Relaxed structures: Hf2SnS6

One point defect at a time was put into a sheet of Hf2SnS6: S vacancy; Hf vacancy. The perfect cell has 36 atoms. Its lattice was held, and the atoms relaxed.

A sheet of Hf2SnS6, relaxed in HSE06:
36
Lattice="-12.6735 0 0 6.3368 -10.9756 0 0 0 15.9431" pbc="T T F"
S -1.058 -9.143 6.527
S 5.279 -9.143 6.527
S -4.227 -7.321 6.527
S 2.11 -7.321 6.527
S -7.389 -5.488 6.527
S -1.052 -5.488 6.527
S -4.227 -3.655 6.527
S 2.11 -3.655 6.527
S -7.395 -1.833 6.527
S -1.058 -1.833 6.527
S -10.557 0 6.527
S -4.22 0 6.527
Hf -3.168 -9.146 7.972
Hf 3.168 -9.146 7.972
Hf -6.337 -7.317 7.972
Hf 0 -7.317 7.972
Sn -3.168 -5.488 7.972
Sn 3.168 -5.488 7.972
Hf -6.337 -3.659 7.972
Hf 0 -3.659 7.972
Hf -9.505 -1.829 7.972
Hf -3.168 -1.829 7.972
Sn -6.337 0 7.972
Sn 0 0 7.972
S -5.279 -9.143 9.416
S 1.058 -9.143 9.416
S -2.11 -7.321 9.416
S 4.227 -7.321 9.416
S -5.285 -5.488 9.416
S 1.052 -5.488 9.416
S -8.447 -3.655 9.416
S -2.11 -3.655 9.416
S -5.279 -1.833 9.416
S 1.058 -1.833 9.416
S -8.453 0 9.416
S -2.116 0 9.416

A sheet of Hf2SnS6, relaxed in PBEsol:
36
Lattice="-12.5534 0 0 6.2767 -10.8716 0 0 0 15.9431" pbc="T T F"
S -1.057 -9.04 6.512
S 5.219 -9.04 6.512
S -4.196 -7.267 6.512
S 2.081 -7.267 6.512
S -7.3 -5.436 6.512
S -1.023 -5.436 6.512
S -4.196 -3.604 6.512
S 2.081 -3.604 6.512
S -7.334 -1.832 6.512
S -1.057 -1.832 6.512
S -10.439 0 6.512
S -4.162 0 6.512
Hf -3.138 -9.06 7.972
Hf 3.138 -9.06 7.972
Hf -6.277 -7.248 7.972
Hf 0 -7.248 7.972
Sn -3.138 -5.436 7.972
Sn 3.138 -5.436 7.972
Hf -6.277 -3.624 7.972
Hf 0 -3.624 7.972
Hf -9.415 -1.812 7.972
Hf -3.138 -1.812 7.972
Sn -6.277 0 7.972
Sn 0 0 7.972
S -5.219 -9.04 9.431
S 1.057 -9.04 9.431
S -2.081 -7.267 9.431
S 4.196 -7.267 9.431
S -5.253 -5.436 9.431
S 1.023 -5.436 9.431
S -8.358 -3.604 9.431
S -2.081 -3.604 9.431
S -5.219 -1.832 9.431
S 1.057 -1.832 9.431
S -8.392 0 9.431
S -2.115 0 9.431

A sheet of Hf2SnS6, relaxed in r2SCAN:
36
Lattice="-12.6977 0 0 6.3489 -10.9966 0 0 0 15.9431" pbc="T T F"
S -1.064 -9.154 6.527
S 5.285 -9.154 6.527
S -4.238 -7.341 6.527
S 2.111 -7.341 6.527
S -7.396 -5.498 6.527
S -1.047 -5.498 6.527
S -4.238 -3.656 6.527
S 2.111 -3.656 6.527
S -7.413 -1.843 6.527
S -1.064 -1.843 6.527
S -10.57 0 6.527
S -4.221 0 6.527
Hf -3.174 -9.164 7.972
Hf 3.174 -9.164 7.972
Hf -6.349 -7.331 7.972
Hf 0 -7.331 7.972
Sn -3.174 -5.498 7.972
Sn 3.174 -5.498 7.972
Hf -6.349 -3.666 7.972
Hf 0 -3.666 7.972
Hf -9.523 -1.833 7.972
Hf -3.174 -1.833 7.972
Sn -6.349 0 7.972
Sn 0 0 7.972
S -5.285 -9.154 9.416
S 1.064 -9.154 9.416
S -2.111 -7.341 9.416
S 4.238 -7.341 9.416
S -5.302 -5.498 9.416
S 1.047 -5.498 9.416
S -8.459 -3.656 9.416
S -2.111 -3.656 9.416
S -5.285 -1.843 9.416
S 1.064 -1.843 9.416
S -8.477 0 9.416
S -2.128 0 9.416

A neutral S vacancy in a sheet of Hf2SnS6, 36-atom cell, relaxed in HSE06:
35
Lattice="-12.6735 0 0 6.3368 -10.9756 0 0 0 15.9431" pbc="T T F"
S -1.083 -8.889 6.372
S -4.268 -7.297 6.417
S 2.069 -3.678 6.417
S -7.42 -2.086 6.372
S -10.622 0 6.418
S -7.415 -5.549 6.542
S -1.079 -5.427 6.542
S 2.151 -7.386 6.624
S -4.186 -3.59 6.624
S 5.085 -9.157 6.684
S -1.251 -1.818 6.684
Sn -6.208 0 7.577
Hf -3.115 -9.189 7.785
Hf -9.452 -1.787 7.785
Hf -6.259 -7.322 7.925
Sn -3.176 -5.552 7.947
Sn -9.513 -5.423 7.947
Hf 0.078 -3.653 7.925
Hf -0.023 -7.319 8.02
Hf -6.36 -3.656 8.02
Sn -0.063 0 7.994
Hf 3.198 -8.84 8.403
Hf -3.138 -2.135 8.403
S -8.291 0 9.127
S -5.224 -9.176 9.333
S -11.561 -1.799 9.333
S -2.172 -7.382 9.38
S -5.262 -5.564 9.414
S 1.075 -5.411 9.414
S -8.509 -3.593 9.38
S -2.283 0 9.434
S 1.023 -8.979 9.512
S -5.314 -1.996 9.512
S -8.319 -7.146 9.598
S -1.982 -3.83 9.598

A neutral S vacancy in a sheet of Hf2SnS6, 36-atom cell, relaxed in PBEsol:
35
Lattice="-12.5534 0 0 6.2767 -10.8716 0 0 0 15.9431" pbc="T T F"
S -1.063 -8.809 6.382
S -4.222 -7.245 6.394
S 2.055 -3.626 6.394
S -7.34 -2.063 6.382
S -10.503 0 6.409
S -7.327 -5.491 6.518
S -1.05 -5.38 6.518
S 2.111 -7.331 6.605
S -4.166 -3.541 6.605
S 5.021 -9.054 6.672
S -1.255 -1.818 6.672
Sn -6.125 0 7.635
Hf -3.085 -9.109 7.789
Hf -9.362 -1.763 7.789
Hf -6.184 -7.249 7.903
Sn -3.145 -5.494 7.947
Sn -9.422 -5.377 7.947
Hf 0.093 -3.623 7.903
Hf -0.034 -7.242 8.024
Hf -6.311 -3.63 8.024
Sn -0.069 0 8.003
Hf 3.165 -8.743 8.389
Hf -3.111 -2.128 8.389
S -8.224 0 9.158
S -5.162 -9.068 9.343
S -11.439 -1.804 9.343
S -2.148 -7.328 9.397
S -5.235 -5.517 9.429
S 1.041 -5.355 9.429
S -8.425 -3.544 9.397
S -2.299 0 9.427
S 1.006 -8.896 9.522
S -5.271 -1.976 9.522
S -8.222 -7.079 9.6
S -1.945 -3.792 9.6

A neutral S vacancy in a sheet of Hf2SnS6, 36-atom cell, relaxed in r2SCAN:
35
Lattice="-12.6977 0 0 6.3489 -10.9966 0 0 0 15.9431" pbc="T T F"
S -1.088 -8.914 6.384
S -4.275 -7.32 6.422
S 2.074 -3.677 6.422
S -7.437 -2.082 6.384
S -10.628 0 6.425
S -7.423 -5.559 6.542
S -1.074 -5.438 6.542
S 2.145 -7.4 6.617
S -4.204 -3.597 6.617
S 5.101 -9.166 6.675
S -1.248 -1.831 6.675
Sn -6.207 0 7.594
Hf -3.122 -9.209 7.797
Hf -9.471 -1.788 7.797
Hf -6.266 -7.335 7.922
Hf 0.082 -3.662 7.922
Hf -0.027 -7.334 8.018
Sn -3.182 -5.56 7.952
Sn -9.531 -5.437 7.952
Hf -6.375 -3.663 8.018
Sn -0.064 0 7.991
Hf 3.204 -8.857 8.386
Hf -3.144 -2.139 8.386
S -8.308 0 9.136
S -5.236 -9.187 9.337
S -11.585 -1.809 9.337
S -2.169 -7.398 9.385
S -5.283 -5.572 9.415
S 1.066 -5.424 9.415
S -8.518 -3.599 9.385
S -2.303 0 9.418
S 1.029 -9.002 9.502
S -5.32 -1.995 9.502
S -8.339 -7.174 9.595
S -1.99 -3.823 9.595

A neutral Hf vacancy in a sheet of Hf2SnS6, 36-atom cell, relaxed in HSE06:
35
Lattice="-12.6735 0 0 6.3368 -10.9756 0 0 0 15.9431" pbc="T T F"
S 1.944 -10.777 5.979
S -7.241 -9.154 6.364
S -1.127 -8.99 6.424
S 2.017 -7.203 6.398
S -7.443 -5.526 6.445
S -4.155 -10.961 6.519
S -7.532 -1.939 6.468
S -4.137 -7.124 6.683
S -1.12 -5.275 6.818
S 1.918 -3.621 6.751
S -4.286 -3.195 7.155
S -1.411 -1.637 7.18
Hf 3.107 -9.26 7.44
Sn -6.26 -0.015 7.574
Hf -6.372 -7.346 7.915
Sn -6.14 -10.851 7.981
Hf -3.083 -9.086 7.981
Hf 0 -7.306 7.981
Sn 3.078 -5.529 7.981
Hf -6.598 -3.799 7.981
Hf -9.557 -1.829 8.047
Sn -3.152 -5.397 8.388
Hf -0.138 -3.639 8.522
S -4.92 -2.098 8.808
S -2.132 -0.387 8.782
S 1.199 -9.292 9.145
S 4.15 -7.488 9.211
S -8.248 -0.005 9.28
S -5.243 -9.077 9.444
S -2.021 -7.441 9.538
S -5.455 -5.537 9.494
S -8.517 -3.667 9.517
S 1.098 -5.611 9.565
S -11.557 -1.678 9.598
S -2.034 -3.888 9.984

A neutral Hf vacancy in a sheet of Hf2SnS6, 36-atom cell, relaxed in PBEsol:
35
Lattice="-12.5534 0 0 6.2767 -10.8716 0 0 0 15.9431" pbc="T T F"
S 1.952 -10.698 5.969
S -7.174 -9.067 6.323
S -1.115 -8.898 6.421
S 1.979 -7.14 6.37
S -7.362 -5.475 6.416
S -4.093 -10.867 6.515
S -7.48 -1.934 6.482
S -4.093 -7.08 6.647
S -1.073 -5.205 6.808
S 1.881 -3.555 6.76
S -4.252 -3.149 7.14
S -1.418 -1.666 7.19
Hf 3.091 -9.16 7.413
Sn -6.189 -0.015 7.599
Hf -6.302 -7.287 7.878
Sn -6.09 -10.753 7.981
Hf -3.055 -9.001 7.981
Hf 0.004 -7.235 7.981
Sn 3.046 -5.479 7.981
Hf -6.561 -3.777 7.981
Hf -9.471 -1.798 8.084
Sn -3.117 -5.336 8.364
Hf -0.12 -3.599 8.549
S -4.862 -2.092 8.823
S -2.161 -0.379 8.772
S 1.223 -9.183 9.154
S 4.129 -7.449 9.202
S -1.91 -10.861 9.315
S -5.19 -8.967 9.447
S -1.996 -7.373 9.541
S -5.425 -5.495 9.48
S -8.432 -3.622 9.546
S 1.073 -5.571 9.592
S -11.449 -1.663 9.64
S -2.022 -3.816 9.993

A neutral Hf vacancy in a sheet of Hf2SnS6, 36-atom cell, relaxed in r2SCAN:
35
Lattice="-12.6977 0 0 6.3489 -10.9966 0 0 0 15.9431" pbc="T T F"
S 1.959 -10.795 5.977
S -7.261 -9.163 6.361
S -1.13 -9.006 6.428
S 2.017 -7.221 6.395
S -7.447 -5.539 6.444
S -4.16 -10.982 6.518
S -7.549 -1.949 6.47
S -4.151 -7.151 6.678
S 1.922 -3.619 6.749
S -1.113 -5.283 6.817
S -4.3 -3.202 7.151
S -1.413 -1.654 7.18
Hf 3.116 -9.271 7.434
Sn -6.269 -0.015 7.579
Hf -6.381 -7.362 7.916
Sn -6.157 -10.875 7.981
Hf -3.092 -9.105 7.981
Hf 0 -7.32 7.981
Sn 3.085 -5.539 7.981
Hf -6.619 -3.811 7.981
Hf -9.576 -1.829 8.046
Sn -3.156 -5.406 8.383
Hf -0.131 -3.646 8.528
S -4.933 -2.107 8.811
S -2.148 -0.381 8.782
S 1.208 -9.302 9.146
S 4.166 -7.507 9.213
S -8.278 -0.003 9.284
S -5.252 -9.092 9.444
S -2.025 -7.456 9.535
S -5.472 -5.547 9.492
S -8.529 -3.663 9.518
S 1.094 -5.623 9.567
S -11.575 -1.69 9.601
S -2.029 -3.886 9.986
